Ni2Ag6In (Immm)

Ni2Ag6In was modelled from Cu8In (I4/mmm) by replacing 75% of the Cu by Au in an ordered pattern, then replacing Au by Ag, then replacing Cu by Ni.

Method
We optimised the atoms and lattice with plane-wave r2SCAN in our DFT code, keeping the symmetry. For comparison we relaxed it with the hybrid HSE06 (our DFT code), PBEsol (our DFT code) and the machine-learned potential MACE-MPA-0.

Computing times, on virtual CPUs of a shared AMD EPYC server
Method | k-points | One run
r2SCAN (our DFT code) | 8×8×8 | 2 min on 1 CPU
r2SCAN (VASP) | 8×8×8 | not given
PBEsol (our DFT code) | 8×8×8 | 80 s on 1 CPU
r2SCAN+rVV10 (our DFT code) | 8×8×8 | 78 s on 1 CPU
HSE06 (our DFT code) | 8×8×8 | 1.8 min on 16 CPUs
MACE-MPA-0 | n/a | under 1 s on 1 CPU
One run is the wall time to compute the 9-atom cell from scratch, at fixed geometry with those k-points, plus any analysis of its bands, orbitals and charges, which differs between methods.

The properties listed below are for a state with no moment on Ni. HSE06 tends to make a metal's bands too wide and its moments too large, so a GGA is often nearer to measurement. The density of states is a broadened average over interpolated bands, and can be 20% or more from the value at the Fermi level itself.

Structure
Orthorhombic, Immm (No. 71), with a = 4.034 Å, b = 8.411 Å, c = 8.533 Å
Ag 8l (0, 0.328, 0.332), 4i (0, 0, 0.343)
Ni 4g (0, 0.342, 0)
In 2a (0, 0, 0)

Properties
Property | r2SCAN | HSE06 | PBEsol | MACE-MPA-0
Formation energy (eV/atom) | 0.140 | 0.139 | 0.101 | 0.110
Volume per atom (Å³) | 16.08 | 16.36 | 15.64 | 16.75
Bulk modulus (GPa) | n/a | n/a | 130 | 91
Density of states at E_F (states/eV per atom) | 0.36 | 0.27 | 0.38 | n/a
Shear modulus (GPa) | n/a | n/a | 39 | 29
Debye temperature from elasticity (K) | n/a | n/a | 259 | 228
Highest phonon at Γ (cm⁻¹) | n/a | n/a | 186 | 159

It has no band gap in r2SCAN. It has none in HSE06 either.

Stability
At 0 K, PBEsol finds no imaginary vibration at the zone centre. In r2SCAN it is unstable against its elements.